Crystal record: LaAlCO (P63mc)

LaAlCO was derived from ScAlCO (P63mc) by replacing Sc by La.

How was it computed?
r2SCAN: meta-GGA DFT (our DFT code), gave the structure
G0W0@HSE06: many-body GW (VASP), at the r2SCAN geometry

Computing times, on virtual CPUs of a shared AMD EPYC server
Method | k-points | One run
r2SCAN (our DFT code) | 10×10×3 | 41 s on 1 CPU
SCAN (VASP) | 10×10×3 | not given
HSE06 (our DFT code) | 5×5×2 | 36 s on 1 CPU
HSE12s (VASP) | 5×5×2 | not given
G0W0@HSE06 (VASP) | 4×4×1 | not given
evGW0@r2SCAN (VASP) | 4×4×1 | not given
One run is the wall time to compute the 8-atom cell from scratch, at fixed geometry with those k-points, plus any analysis of its bands, orbitals and charges, which differs between methods.

The G0W0@HSE06 gap is rough, as its basis and k-mesh aren't fully converged. The formation energy's elemental references include diamond-cubic C. For the thermal conductivity, force constants were fitted to randomly displaced supercells, with k-meshes of their own, for the phonons' Boltzmann equation with three-phonon, four-phonon and isotope scattering. The crystal is perfect, ordered and at its 0 K volume, and conduction and scattering by electrons are left out. With r2SCAN or PBEsol, half of about 90 measured crystals came within a fifth and nine in ten within a factor of 2, not counting the softest and most anharmonic, for which no value is given. A random alloy can conduct several times less than an ordered one, and tens of times less if its masses differ widely.

What does the calculation predict?
Property | Method and value
Band gap (eV) | r2SCAN gives 1.57, G0W0@HSE06 gives 2.25
Formation energy (eV/atom) | r2SCAN gives −1.621
Volume per atom (Å³) | r2SCAN gives 15.46
Mean lattice thermal conductivity at 300 K (W/(m K)) | r2SCAN gives 7.3

In r2SCAN the gap is indirect; the valence edge is mainly C p; the conduction edge is mainly La d. The self-consistent evGW0@r2SCAN in the program VASP gives a band gap of 2.13 eV.

What is known of its stability?
At 0 K, r2SCAN finds no imaginary vibration at the zone centre.

Where are the atoms?
The crystal is hexagonal (P63mc). Its primitive cell in JSON:
{"lattice_angstrom": [[3.6533, 0.0, 0.0], [-1.8266, 3.1638, 0.0], [0.0, 0.0, 10.6977]], "species": ["C", "C", "O", "O", "Al", "Al", "La", "La"], "fractional": [[0.3333, 0.6667, 0.6525], [0.6667, 0.3333, 0.1525], [0.0, 0.0, 0.3849], [0.0, 0.0, 0.8849], [0.0, 0.0, 0.2179], [0.0, 0.0, 0.7179], [0.3333, 0.6667, 0.9925], [0.6667, 0.3333, 0.4925]]}